Relaxed structures: Pb5Ge2Si5

Hydrostatic pressure was applied to Pb5Ge2Si5. The atoms and the lattice relaxed at each pressure.

Pb5Ge2Si5 (P3m1), unstable to distortion according to a learned potential, relaxed in LDA (VASP):
{"group": "P3m1", "cell": {"a": 3.82, "c": 24.744}, "sites": [["Ge", "1a", 0, 0, 0.2108], ["Ge", "1c", "2/3", "1/3", 0.9873], ["Pb", "1a", 0, 0, 0.6801], ["Pb", "1b", "1/3", "2/3", 0.3547], ["Pb", "1b", "1/3", "2/3", 0.9297], ["Pb", "1c", "2/3", "1/3", 0.4511], ["Pb", "1c", "2/3", "1/3", 0.582], ["Si", "1a", 0, 0, 0.1139], ["Si", "1a", 0, 0, 0.7919], ["Si", "1b", "1/3", "2/3", 0.2439], ["Si", "1b", "1/3", "2/3", 0.8217], ["Si", "1c", "2/3", "1/3", 0.0828]]}

Pb5Ge2Si5 (P3m1), at 2 GPa, relaxed in LDA (VASP):
{"group": "P3m1", "cell": {"a": 3.767, "c": 24.555}, "sites": [["Ge", "1a", 0, 0, 0.2116], ["Ge", "1c", "2/3", "1/3", 0.9879], ["Pb", "1a", 0, 0, 0.6792], ["Pb", "1b", "1/3", "2/3", 0.3555], ["Pb", "1b", "1/3", "2/3", 0.9284], ["Pb", "1c", "2/3", "1/3", 0.4523], ["Pb", "1c", "2/3", "1/3", 0.5808], ["Si", "1a", 0, 0, 0.1149], ["Si", "1a", 0, 0, 0.7903], ["Si", "1b", "1/3", "2/3", 0.2453], ["Si", "1b", "1/3", "2/3", 0.8205], ["Si", "1c", "2/3", "1/3", 0.0833]]}

Pb5Ge2Si5 (P3m1), at 4 GPa, relaxed in LDA (VASP):
{"group": "P3m1", "cell": {"a": 3.721, "c": 24.395}, "sites": [["Ge", "1a", 0, 0, 0.2123], ["Ge", "1c", "2/3", "1/3", 0.9882], ["Pb", "1a", 0, 0, 0.6784], ["Pb", "1b", "1/3", "2/3", 0.3562], ["Pb", "1b", "1/3", "2/3", 0.9272], ["Pb", "1c", "2/3", "1/3", 0.4532], ["Pb", "1c", "2/3", "1/3", 0.58], ["Si", "1a", 0, 0, 0.1158], ["Si", "1a", 0, 0, 0.7888], ["Si", "1b", "1/3", "2/3", 0.2466], ["Si", "1b", "1/3", "2/3", 0.8196], ["Si", "1c", "2/3", "1/3", 0.0836]]}

Pb5Ge2Si5 (P3m1), at 6 GPa, relaxed in LDA (VASP):
{"group": "P3m1", "cell": {"a": 3.682, "c": 24.259}, "sites": [["Ge", "1a", 0, 0, 0.2129], ["Ge", "1c", "2/3", "1/3", 0.9885], ["Pb", "1a", 0, 0, 0.6777], ["Pb", "1b", "1/3", "2/3", 0.3568], ["Pb", "1b", "1/3", "2/3", 0.9263], ["Pb", "1c", "2/3", "1/3", 0.4538], ["Pb", "1c", "2/3", "1/3", 0.5795], ["Si", "1a", 0, 0, 0.1165], ["Si", "1a", 0, 0, 0.7875], ["Si", "1b", "1/3", "2/3", 0.2477], ["Si", "1b", "1/3", "2/3", 0.8189], ["Si", "1c", "2/3", "1/3", 0.0838]]}

Pb5Ge2Si5 (P3m1), at 8 GPa, relaxed in LDA (VASP):
{"group": "P3m1", "cell": {"a": 3.64, "c": 24.193}, "sites": [["Ge", "1a", 0, 0, 0.2135], ["Ge", "1c", "2/3", "1/3", 0.9891], ["Pb", "1a", 0, 0, 0.6771], ["Pb", "1b", "1/3", "2/3", 0.3574], ["Pb", "1b", "1/3", "2/3", 0.925], ["Pb", "1c", "2/3", "1/3", 0.4544], ["Pb", "1c", "2/3", "1/3", 0.5789], ["Si", "1a", 0, 0, 0.1175], ["Si", "1a", 0, 0, 0.786], ["Si", "1b", "1/3", "2/3", 0.249], ["Si", "1b", "1/3", "2/3", 0.818], ["Si", "1c", "2/3", "1/3", 0.0841]]}
